Relaxed structures: AuGaSe2

Films of AuGaSe2 with (101) faces were cut to different thicknesses. Each has the bulk's composition, and bare surfaces. Indices refer to the conventional cell of the ordered crystal (P42/m). The in-plane lattice was held at the bulk's, and all atoms relaxed.

The (101) surface of AuGaSe2 (P42/m), 4.4 Å film, relaxed in HSE06:
8
Lattice="9.1349 0 0 0 6.5345 0 0 0 15.7614" pbc="T T F"
Se 1.562 0.434 5.896
Se 5.571 1.245 6.761
Ga 3.426 0.125 7.095
Au 0.244 0 7.881
Au 4.812 3.267 7.881
Ga 6.197 6.409 8.667
Se 4.052 5.289 9.001
Se 8.061 6.1 9.866

The (101) surface of AuGaSe2 (P42/m), 4.4 Å film, relaxed in PBEsol:
8
Lattice="8.7897 0 0 0 6.0472 0 0 0 15.7614" pbc="T T F"
Se 1.432 1.058 6.084
Se 5.593 1.109 6.74
Ga 3.296 0.4 7.139
Au 0.235 0 7.881
Au 4.63 3.024 7.881
Ga 5.963 5.647 8.622
Se 3.666 4.938 9.021
Se 7.827 4.989 9.677

The (101) surface of AuGaSe2 (P42/m), 4.4 Å film, relaxed in r2SCAN:
8
Lattice="8.9143 0 0 0 6.2034 0 0 0 15.7614" pbc="T T F"
Se 1.492 0.827 5.984
Se 5.599 1.146 6.742
Ga 3.348 0.284 7.1
Au 0.238 0 7.881
Au 4.695 3.102 7.881
Ga 6.043 5.92 8.661
Se 3.792 5.058 9.02
Se 7.899 5.376 9.777

The (101) surface of AuGaSe2 (P42/m), 8.8 Å film, relaxed in HSE06:
16
Lattice="9.1349 0 0 0 6.5345 0 0 0 20.1494" pbc="T T F"
Se 1.693 0.599 5.852
Se 5.642 1.299 6.988
Ga 3.491 0.206 7.145
Au 0.256 6.158 7.515
Au 4.713 3.322 7.966
Ga 6.018 0.034 9.063
Se 3.89 5.329 9.066
Se 7.952 5.094 9.154
Se 6.483 1.44 10.995
Se 1.41 1.206 11.083
Ga 8.417 6.501 11.086
Au 0.587 3.212 12.183
Au 5.044 0.376 12.634
Ga 1.809 6.329 13.004
Se 8.792 5.235 13.161
Se 3.607 5.936 14.297

The (101) surface of AuGaSe2 (P42/m), 8.8 Å film, relaxed in PBEsol:
16
Lattice="8.7897 0 0 0 6.0472 0 0 0 20.1494" pbc="T T F"
Se 1.417 1.042 6.077
Se 5.546 1.129 6.89
Ga 3.258 0.413 7.223
Au 0.135 5.851 7.67
Au 4.442 3.023 7.927
Se 3.557 4.943 9.102
Ga 5.77 6.032 9.062
Se 7.668 4.523 9.248
Se 6.221 1.524 10.902
Se 1.543 1.104 11.047
Ga 8.12 0.015 11.088
Au 0.658 3.024 12.222
Au 4.964 0.196 12.48
Ga 1.841 5.635 12.926
Se 8.343 4.919 13.26
Se 3.682 5.005 14.072

The (101) surface of AuGaSe2 (P42/m), 8.8 Å film, relaxed in r2SCAN:
16
Lattice="8.9143 0 0 0 6.2034 0 0 0 20.1494" pbc="T T F"
Se 1.529 0.88 5.994
Se 5.597 1.154 6.902
Ga 3.354 0.304 7.175
Au 0.183 5.932 7.617
Au 4.551 3.104 7.92
Se 3.677 5.05 9.085
Ga 5.864 6.19 9.055
Se 7.776 4.699 9.237
Se 6.31 1.504 10.912
Ga 8.223 0.014 11.094
Se 1.495 1.153 11.064
Au 0.621 3.099 12.229
Au 4.989 0.272 12.532
Ga 1.818 5.899 12.974
Se 8.489 5.049 13.248
Se 3.643 5.323 14.156

The (101) surface of AuGaSe2 (P42/m), 13.2 Å film, relaxed in HSE06:
24
Lattice="9.1349 0 0 0 6.5345 0 0 0 24.5374" pbc="T T F"
Se 1.824 0.714 5.824
Se 5.838 1.285 6.855
Ga 3.664 0.236 7.027
Au 0.435 6.245 7.515
Au 4.904 3.317 7.811
Ga 6.191 0.029 8.942
Se 4.065 5.315 8.911
Se 8.15 5.147 9.149
Se 6.497 1.415 10.925
Ga 8.492 0.001 11.133
Se 1.448 1.255 11.306
Au 5.056 0 12.269
Au 0.488 3.267 12.269
Se 8.664 5.279 13.231
Ga 1.62 -0.001 13.405
Se 3.615 5.119 13.612
Se 1.961 1.387 15.388
Se 6.046 1.22 15.627
Ga 3.921 6.506 15.596
Au 5.208 3.218 16.726
Au 0.541 0.289 17.023
Ga 6.448 6.299 17.511
Se 4.274 5.25 17.682
Se 8.288 5.821 18.713

The (101) surface of AuGaSe2 (P42/m), 13.2 Å film, relaxed in PBEsol:
24
Lattice="8.7897 0 0 0 6.0472 0 0 0 24.5374" pbc="T T F"
Se 1.4 1.048 6.098
Se 5.549 1.129 6.873
Ga 3.258 0.418 7.216
Au 0.142 5.851 7.707
Au 4.44 3.022 7.912
Ga 5.785 6.019 9.036
Se 3.561 4.945 9.088
Se 7.678 4.521 9.286
Se 6.187 1.493 10.906
Se 1.487 1.121 11.185
Ga 8.109 6.032 11.164
Au 4.865 0 12.269
Au 0.47 3.024 12.269
Ga 1.621 0.015 13.373
Se 8.243 4.926 13.352
Se 3.543 4.554 13.632
Se 2.051 1.526 15.251
Se 6.168 1.103 15.449
Ga 3.945 0.028 15.501
Au 5.29 3.025 16.625
Au 0.798 0.196 16.83
Ga 6.471 5.629 17.322
Se 4.181 4.918 17.664
Se 8.33 4.999 18.439

The (101) surface of AuGaSe2 (P42/m), 13.2 Å film, relaxed in r2SCAN:
24
Lattice="8.9143 0 0 0 6.2034 0 0 0 24.5374" pbc="T T F"
Se 1.561 0.918 5.993
Se 5.664 1.149 6.843
Ga 3.411 0.321 7.123
Au 0.246 5.954 7.633
Au 4.612 3.1 7.854
Se 3.734 5.046 9.015
Ga 5.93 6.176 8.992
Se 7.843 4.706 9.246
Se 6.297 1.462 10.893
Se 1.479 1.157 11.219
Ga 8.245 6.191 11.151
Au 4.934 0 12.269
Au 0.477 3.102 12.269
Se 8.389 5.047 13.319
Ga 1.622 0.012 13.387
Se 3.571 4.741 13.645
Se 2.025 1.497 15.292
Ga 3.938 0.028 15.545
Se 6.134 1.157 15.523
Au 5.256 3.103 16.683
Au 0.707 0.249 16.905
Ga 6.456 5.883 17.414
Se 4.203 5.054 17.695
Se 8.306 5.285 18.545

The (101) surface of AuGaSe2 (P42/m), 17.6 Å film, relaxed in HSE06:
32
Lattice="9.1349 0 0 0 6.5345 0 0 0 28.9255" pbc="T T F"
Se 1.926 0.76 5.769
Se 5.919 1.35 6.832
Ga 3.75 0.29 6.998
Au 0.52 6.281 7.437
Au 4.983 3.378 7.793
Ga 6.283 0.085 8.908
Se 4.15 5.381 8.89
Se 8.231 5.178 9.062
Se 6.648 1.45 10.897
Ga 8.633 0.011 11.044
Se 1.607 1.246 11.199
Au 0.656 3.266 12.156
Au 5.226 0.043 12.267
Se 8.829 5.271 13.125
Ga 1.782 0.003 13.302
Se 3.784 5.163 13.606
Se 2.004 1.372 15.319
Ga 4.006 6.531 15.624
Se 6.094 1.263 15.8
Au 0.563 6.491 16.659
Au 5.133 3.269 16.769
Se 4.182 5.288 17.726
Ga 6.29 6.524 17.881
Se 8.275 5.084 18.029
Se 6.692 1.357 19.863
Se 1.638 1.154 20.035
Ga 8.64 6.45 20.017
Au 0.806 3.156 21.132
Au 5.269 0.253 21.488
Ga 2.038 6.245 21.928
Se 9.004 5.184 22.093
Se 3.863 5.774 23.156

The (101) surface of AuGaSe2 (P42/m), 17.6 Å film, relaxed in PBEsol:
32
Lattice="8.7897 0 0 0 6.0472 0 0 0 28.9255" pbc="T T F"
Se 1.418 0.972 6.095
Se 5.558 1.029 6.861
Ga 3.269 0.321 7.209
Au 0.153 5.765 7.687
Au 4.452 2.922 7.902
Ga 5.795 5.92 9.024
Se 3.573 4.844 9.079
Se 7.694 4.428 9.262
Se 6.208 1.404 10.883
Se 1.514 1.049 11.144
Ga 8.138 5.951 11.128
Au 0.501 2.954 12.23
Au 4.906 5.998 12.304
Se 8.277 4.857 13.318
Ga 1.651 6.002 13.336
Se 3.587 4.549 13.712
Se 1.983 1.498 15.214
Ga 3.919 0.045 15.589
Se 6.083 1.191 15.607
Au 0.664 0.049 16.622
Au 5.069 3.093 16.695
Ga 6.222 0.096 17.798
Se 4.056 4.999 17.782
Se 8.151 4.643 18.043
Se 6.665 1.619 19.663
Se 1.996 1.203 19.846
Ga 8.565 0.127 19.902
Au 1.118 3.125 21.024
Au 5.417 0.282 21.238
Ga 2.301 5.726 21.716
Se 0.011 5.018 22.065
Se 4.152 5.075 22.83

The (101) surface of AuGaSe2 (P42/m), 17.6 Å film, relaxed in r2SCAN:
32
Lattice="8.9143 0 0 0 6.2034 0 0 0 28.9255" pbc="T T F"
Se 1.618 0.876 5.941
Se 5.708 1.13 6.822
Ga 3.457 0.293 7.095
Au 0.292 5.922 7.578
Au 4.654 3.079 7.834
Se 3.777 5.026 8.994
Ga 5.972 6.154 8.969
Se 7.887 4.682 9.195
Se 6.36 1.435 10.87
Ga 8.313 6.164 11.094
Se 1.553 1.126 11.156
Au 0.553 3.074 12.204
Au 5.015 6.193 12.281
Se 8.461 5.015 13.255
Ga 1.695 6.187 13.323
Se 3.647 4.746 13.666
Se 2.002 1.457 15.259
Ga 3.953 0.017 15.602
Se 6.102 1.188 15.671
Au 0.634 0.01 16.645
Au 5.096 3.13 16.722
Ga 6.25 0.039 17.832
Se 4.096 5.077 17.769
Se 8.203 4.768 18.055
Se 6.676 1.522 19.731
Se 1.872 1.177 19.931
Ga 8.591 0.049 19.956
Au 0.995 3.124 21.091
Au 5.357 0.281 21.347
Ga 2.191 5.911 21.83
Se 8.855 5.073 22.103
Se 4.031 5.327 22.984
